Relaxed structures: BiGaO3

Films of BiGaO3 with (001) faces were cut to different thicknesses. Each has the bulk's composition, and bare surfaces. The in-plane lattice was held at the bulk's, and all atoms relaxed.

BiGaO3 (Pcca), relaxed in HSE06:
{"group": "Pcca", "cell": {"a": 5.44, "b": 5.124, "c": 10.059}, "sites": [["Bi", "4d", 0.25, 0, 0.393], ["Ga", "4e", 0.25, 0.5, 0.1442], ["O", "4c", 0, 0.3624, 0.75], ["O", "8f", 0.0988, 0.2307, 0.0525]]}

The (001) surface of BiGaO3 (Pcca), 5.0 Å film, relaxed in HSE06:
10
Lattice="5.4405 0 0 0 5.1245 0 0 0 16.912" pbc="T T F"
Bi 4.08 0 6.963
O 5.294 1.882 7.209
O 2.867 3.242 7.209
Ga 1.36 2.562 8.18
O 2.72 0.872 8.456
O 0 4.252 8.456
Ga 4.08 2.562 8.732
O 0.147 1.882 9.703
O 2.574 3.242 9.703
Bi 1.36 0 9.949

The (001) surface of BiGaO3 (Pcca), 5.0 Å film, relaxed in PBEsol:
10
Lattice="5.4222 0 0 0 5.1476 0 0 0 16.912" pbc="T T F"
Bi 4.067 0 6.957
O 5.278 1.894 7.192
O 2.855 3.254 7.192
Ga 1.356 2.574 8.186
O 2.711 0.895 8.456
O 0 4.253 8.456
Ga 4.067 2.574 8.726
O 0.144 1.894 9.72
O 2.567 3.254 9.72
Bi 1.356 0 9.955

The (001) surface of BiGaO3 (Pcca), 5.0 Å film, relaxed in r2SCAN:
10
Lattice="5.4317 0 0 0 5.1405 0 0 0 16.912" pbc="T T F"
Bi 4.074 0 6.951
O 5.288 1.892 7.203
O 2.859 3.248 7.203
Ga 1.358 2.57 8.184
O 2.716 0.883 8.456
O 0 4.257 8.456
Ga 4.074 2.57 8.728
O 0.143 1.892 9.709
O 2.572 3.248 9.709
Bi 1.358 0 9.961

The (001) surface of BiGaO3 (Pcca), 9.9 Å film, relaxed in HSE06:
20
Lattice="5.4405 0 0 0 5.1245 0 0 0 21.8628" pbc="T T F"
Bi 4.08 0 7.095
O 0.437 1.143 7.283
O 2.283 3.981 7.283
Ga 1.36 2.562 7.662
O 3.012 1.51 8.378
O 5.149 3.615 8.378
Ga 4.08 2.562 9.541
Bi 1.36 0 9.828
O 4.997 1.269 10.47
O 3.164 3.856 10.47
O 2.277 1.269 11.393
O 0.444 3.856 11.393
Bi 4.08 0 12.035
Ga 1.36 2.562 12.322
O 0.291 1.51 13.485
O 2.429 3.615 13.485
Ga 4.08 2.562 14.201
O 3.157 1.143 14.579
O 5.004 3.981 14.579
Bi 1.36 0 14.767

The (001) surface of BiGaO3 (Pcca), 9.9 Å film, relaxed in PBEsol:
20
Lattice="5.4222 0 0 0 5.1476 0 0 0 21.8628" pbc="T T F"
Bi 4.067 0 7.14
O 0.467 1.128 7.299
O 2.244 4.02 7.299
Ga 1.356 2.574 7.71
O 2.996 1.534 8.415
O 5.137 3.613 8.415
Ga 4.067 2.574 9.614
Bi 1.356 0 9.779
O 5.02 1.284 10.498
O 3.113 3.864 10.498
O 2.309 1.284 11.365
O 0.402 3.864 11.365
Bi 4.067 0 12.084
Ga 1.356 2.574 12.249
O 0.285 1.534 13.448
O 2.426 3.613 13.448
Ga 4.067 2.574 14.152
O 3.178 1.128 14.563
O 4.955 4.02 14.563
Bi 1.356 0 14.723

The (001) surface of BiGaO3 (Pcca), 9.9 Å film, relaxed in r2SCAN:
20
Lattice="5.4317 0 0 0 5.1405 0 0 0 21.8628" pbc="T T F"
Bi 4.074 0 7.099
O 0.45 1.136 7.318
O 2.266 4.004 7.318
Ga 1.358 2.57 7.696
O 3.009 1.523 8.385
O 5.139 3.617 8.385
Ga 4.074 2.57 9.566
Bi 1.358 0 9.805
O 5.002 1.281 10.478
O 3.146 3.859 10.478
O 2.286 1.281 11.385
O 0.43 3.859 11.385
Bi 4.074 0 12.057
Ga 1.358 2.57 12.297
O 0.293 1.523 13.478
O 2.423 3.617 13.478
Ga 4.074 2.57 14.167
O 3.166 1.136 14.544
O 4.982 4.004 14.544
Bi 1.358 0 14.764

The (001) surface of BiGaO3 (Pcca), 14.9 Å film, relaxed in HSE06:
30
Lattice="5.4405 0 0 0 5.1245 0 0 0 26.8135" pbc="T T F"
Bi 4.08 0 7.04
O 0.428 1.16 7.163
O 2.293 3.965 7.163
Ga 1.36 2.562 7.583
O 2.991 1.523 8.332
O 5.17 3.601 8.332
Ga 4.08 2.562 9.473
Bi 1.36 0 9.796
O 4.958 1.239 10.401
O 3.203 3.886 10.401
O 2.21 1.205 11.407
O 0.51 3.92 11.407
Bi 4.08 0 11.968
Ga 1.36 2.562 12.341
O 0 1.838 13.407
O 2.72 3.286 13.407
Ga 4.08 2.562 14.473
Bi 1.36 0 14.846
O 3.231 1.205 15.407
O 4.93 3.92 15.407
O 0.483 1.239 16.413
O 2.238 3.886 16.413
Bi 4.08 0 17.017
Ga 1.36 2.562 17.341
O 2.45 1.523 18.481
O 0.27 3.601 18.481
Ga 4.08 2.562 19.231
O 5.013 1.16 19.651
O 3.148 3.965 19.651
Bi 1.36 0 19.773

The (001) surface of BiGaO3 (Pcca), 14.9 Å film, relaxed in PBEsol:
30
Lattice="5.4222 0 0 0 5.1476 0 0 0 26.8135" pbc="T T F"
Bi 4.067 0 7.13
O 0.457 1.146 7.186
O 2.254 4.002 7.186
Ga 1.356 2.574 7.647
O 2.962 1.554 8.411
O 5.171 3.594 8.411
Ga 4.067 2.574 9.573
Bi 1.356 0 9.788
O 4.969 1.244 10.453
O 3.164 3.904 10.453
O 2.23 1.217 11.428
O 0.481 3.931 11.428
Bi 4.067 0 12.049
Ga 1.356 2.574 12.33
O 0 1.816 13.407
O 2.711 3.331 13.407
Ga 4.067 2.574 14.484
Bi 1.356 0 14.765
O 3.192 1.217 15.386
O 4.941 3.931 15.386
O 0.453 1.244 16.36
O 2.258 3.904 16.36
Bi 4.067 0 17.026
Ga 1.356 2.574 17.241
O 2.46 1.554 18.403
O 0.251 3.594 18.403
Ga 4.067 2.574 19.166
O 4.965 1.146 19.627
O 3.169 4.002 19.627
Bi 1.356 0 19.683

The (001) surface of BiGaO3 (Pcca), 14.9 Å film, relaxed in r2SCAN:
30
Lattice="5.4317 0 0 0 5.1405 0 0 0 26.8135" pbc="T T F"
Bi 4.074 0 7.065
O 0.444 1.148 7.228
O 2.272 3.992 7.228
Ga 1.358 2.57 7.64
O 2.99 1.537 8.36
O 5.158 3.604 8.36
Ga 4.074 2.57 9.52
Bi 1.358 0 9.791
O 4.959 1.248 10.429
O 3.188 3.893 10.429
O 2.217 1.214 11.418
O 0.498 3.926 11.418
Bi 4.074 0 12.013
Ga 1.358 2.57 12.335
O 0 1.842 13.407
O 2.716 3.298 13.407
Ga 4.074 2.57 14.479
Bi 1.358 0 14.801
O 3.214 1.214 15.396
O 4.933 3.926 15.396
O 0.472 1.248 16.384
O 2.243 3.893 16.384
Bi 4.074 0 17.023
Ga 1.358 2.57 17.294
O 2.442 1.537 18.453
O 0.274 3.604 18.453
Ga 4.074 2.57 19.173
O 4.987 1.148 19.585
O 3.16 3.992 19.585
Bi 1.358 0 19.748

The (001) surface of BiGaO3 (Pcca), 19.8 Å film, relaxed in HSE06:
40
Lattice="5.4405 0 0 0 5.1245 0 0 0 31.7642" pbc="T T F"
Bi 4.08 0 7.002
O 0.428 1.159 7.127
O 2.292 3.966 7.127
Ga 1.36 2.562 7.544
O 2.991 1.524 8.293
O 5.169 3.601 8.293
Ga 4.08 2.562 9.435
Bi 1.36 0 9.756
O 4.958 1.239 10.364
O 3.203 3.885 10.364
O 2.211 1.205 11.364
O 0.509 3.919 11.364
Bi 4.08 0 11.93
Ga 1.36 2.562 12.299
O 0.004 1.846 13.371
O 2.716 3.278 13.371
Ga 4.08 2.562 14.427
Bi 1.36 0 14.808
O 3.259 1.182 15.349
O 4.902 3.943 15.349
O 0.538 1.182 16.415
O 2.182 3.943 16.415
Bi 4.08 0 16.957
Ga 1.36 2.562 17.337
O 2.724 1.846 18.393
O 5.437 3.278 18.393
Ga 4.08 2.562 19.466
Bi 1.36 0 19.834
O 4.931 1.205 20.4
O 3.229 3.919 20.4
O 2.238 1.239 21.4
O 0.482 3.885 21.4
Bi 4.08 0 22.008
Ga 1.36 2.562 22.329
O 0.271 1.524 23.471
O 2.449 3.601 23.471
Ga 4.08 2.562 24.22
O 3.148 1.159 24.638
O 5.013 3.966 24.638
Bi 1.36 0 24.762

The (001) surface of BiGaO3 (Pcca), 19.8 Å film, relaxed in PBEsol:
40
Lattice="5.4222 0 0 0 5.1476 0 0 0 31.7642" pbc="T T F"
Bi 4.067 0 7.129
O 0.458 1.146 7.19
O 2.253 4.002 7.19
Ga 1.356 2.574 7.65
O 2.964 1.553 8.411
O 5.169 3.594 8.411
Ga 4.067 2.574 9.576
Bi 1.356 0 9.787
O 4.971 1.245 10.457
O 3.163 3.902 10.457
O 2.233 1.218 11.424
O 0.478 3.93 11.424
Bi 4.067 0 12.051
Ga 1.356 2.574 12.324
O 0.007 1.823 13.41
O 2.704 3.325 13.41
Ga 4.067 2.574 14.47
Bi 1.356 0 14.768
O 3.226 1.189 15.356
O 4.907 3.959 15.356
O 0.515 1.189 16.409
O 2.196 3.959 16.409
Bi 4.067 0 16.996
Ga 1.356 2.574 17.295
O 2.718 1.823 18.354
O 5.415 3.325 18.354
Ga 4.067 2.574 19.44
Bi 1.356 0 19.713
O 4.944 1.218 20.341
O 3.189 3.93 20.341
O 2.259 1.245 21.307
O 0.452 3.902 21.307
Bi 4.067 0 21.978
Ga 1.356 2.574 22.188
O 0.253 1.553 23.353
O 2.458 3.594 23.353
Ga 4.067 2.574 24.114
Bi 1.356 0 24.635
O 3.169 1.146 24.574
O 4.964 4.002 24.574

The (001) surface of BiGaO3 (Pcca), 19.8 Å film, relaxed in r2SCAN:
40
Lattice="5.4317 0 0 0 5.1405 0 0 0 31.7642" pbc="T T F"
Bi 4.074 0 7.049
O 0.444 1.148 7.21
O 2.272 3.992 7.21
Ga 1.358 2.57 7.622
O 2.99 1.537 8.343
O 5.158 3.603 8.343
Ga 4.074 2.57 9.504
Bi 1.358 0 9.773
O 4.96 1.248 10.414
O 3.188 3.892 10.414
O 2.219 1.215 11.397
O 0.497 3.926 11.397
Bi 4.074 0 11.997
Ga 1.358 2.57 12.314
O 0.005 1.852 13.394
O 2.711 3.289 13.394
Ga 4.074 2.57 14.455
Bi 1.358 0 14.782
O 3.246 1.187 15.357
O 4.902 3.953 15.357
O 0.53 1.187 16.407
O 2.186 3.953 16.407
Bi 4.074 0 16.983
Ga 1.358 2.57 17.309
O 2.721 1.852 18.37
O 5.427 3.289 18.37
Ga 4.074 2.57 19.45
Bi 1.358 0 19.767
O 4.935 1.215 20.367
O 3.213 3.926 20.367
O 2.244 1.248 21.35
O 0.472 3.892 21.35
Bi 4.074 0 21.991
Ga 1.358 2.57 22.26
O 0.274 1.537 23.421
O 2.442 3.603 23.421
Ga 4.074 2.57 24.142
O 3.16 1.148 24.554
O 4.987 3.992 24.554
Bi 1.358 0 24.715
